Relaxed structures: PbSnO2

Sheets with different numbers of (001) layers were taken from layered PbSnO2, stacked as in the bulk. Indices refer to the conventional cell of the ordered crystal (P4/nmm). Each sheet stands free in vacuum, and its atoms and in-plane lattice relaxed.

A sheet of PbSnO2 (P4/nmm), 3 layers, relaxed in PBE+D3(BJ) (VASP):
12
Lattice="3.9173 0 0 0 3.9173 0 0 0 25.2032" pbc="T T F"
Sn 0 1.959 6.419
O 0 0 7.562
O 1.959 1.959 7.562
Pb 1.959 0 8.809
Pb 0 1.959 11.554
O 0 0 12.794
O 1.959 1.959 12.794
Sn 1.959 0 13.927
Sn 0 1.959 16.386
O 0 0 17.524
O 1.959 1.959 17.524
Pb 1.959 0 18.77

A sheet of PbSnO2 (P4/nmm), 5 layers, relaxed in PBE+D3(BJ) (VASP):
20
Lattice="3.9197 0 0 0 3.9197 0 0 0 35.0429" pbc="T T F"
Sn 0 1.96 6.374
O 0 0 7.516
O 1.96 1.96 7.516
Pb 1.96 0 8.763
Pb 0 1.96 11.512
O 0 0 12.751
O 1.96 1.96 12.751
Sn 1.96 0 13.882
Sn 0 1.96 16.335
O 0 0 17.466
O 1.96 1.96 17.466
Pb 1.96 0 18.705
Pb 0 1.96 21.431
O 0 0 22.67
O 1.96 1.96 22.67
Sn 1.96 0 23.802
Sn 0 1.96 26.27
O 0 0 27.407
O 1.96 1.96 27.407
Pb 1.96 0 28.652
